Relaxed structures: Ti3W3C5

One point defect at a time was put into Ti3W3C5: C vacancy (site 2 of 3); Ti vacancy (site 1 of 2). The perfect cell has 33 atoms. Its lattice was held, and the atoms relaxed.

A neutral C vacancy (site 2 of 3) in Ti3W3C5 (Cm), 33-atom cell, relaxed in PBEsol:
32
Lattice="-0.8669 -4.5445 -4.9818 -0.8669 4.5445 -4.9818 7.0174 0 -4.9749" pbc="T T T"
W 5.366 0.004 -11.252
W 5.239 -2.965 -11.21
W 5.254 2.956 -11.213
C 3.506 -3.032 -9.943
C 0.894 1.481 -9.944
Ti 1.818 -3.002 -8.695
Ti 4.429 -1.605 -8.698
Ti 4.438 1.594 -8.706
Ti 1.804 2.949 -8.701
Ti 1.725 0.031 -8.619
C 5.28 -3.027 -7.479
C 2.646 -1.517 -7.494
C 0.023 0.027 -7.479
C 5.258 0 -7.48
C 2.638 1.514 -7.486
C 5.258 3.02 -7.47
W 0.852 -1.594 -6.256
W 3.595 0.009 -6.277
W 3.483 2.969 -6.259
W 3.463 -2.965 -6.241
W 0.85 1.574 -6.247
C -0.859 -1.504 -4.965
C 4.39 -1.505 -4.969
C -0.847 1.516 -4.959
Ti 0.062 -2.955 -3.725
Ti -0.088 0.007 -3.671
Ti 5.165 0.006 -3.67
Ti 0.01 2.962 -3.696
C 0.892 -1.516 -2.503
C 3.492 0.009 -2.505
C 0.896 1.503 -2.51
W 1.802 0.015 -1.32

A neutral Ti vacancy (site 1 of 2) in Ti3W3C5 (Cm), 33-atom cell, relaxed in PBEsol:
32
Lattice="-0.8669 -4.5445 -4.9818 -0.8669 4.5445 -4.9818 7.0174 0 -4.9749" pbc="T T T"
W 0.127 0 -11.262
W 5.219 -2.92 -11.222
W 5.346 0 -11.243
W 5.219 2.92 -11.222
C 0.909 -1.5 -9.977
C 0.909 1.5 -9.977
C 3.522 -3.021 -9.937
C 3.522 3.021 -9.937
Ti 1.822 -2.891 -8.691
Ti -0.766 -1.561 -8.72
Ti 4.446 -1.609 -8.681
Ti -0.766 1.561 -8.72
Ti 4.446 1.609 -8.681
Ti 1.822 2.891 -8.691
C 0.025 -3.011 -7.49
C 5.277 -3.038 -7.487
C 2.658 -1.495 -7.468
C 0.025 0 -7.497
C 5.26 0 -7.475
C 2.658 1.495 -7.468
C 0.025 3.011 -7.49
C 5.277 3.038 -7.487
W 0.817 -1.541 -6.28
W 3.598 0 -6.296
W 0.817 1.541 -6.28
W 3.431 -2.948 -6.204
W 3.431 2.948 -6.204
C -0.859 -1.511 -4.962
C -0.859 1.511 -4.962
Ti -0.09 0 -3.648
Ti 5.143 0 -3.65
C 3.488 0 -2.505
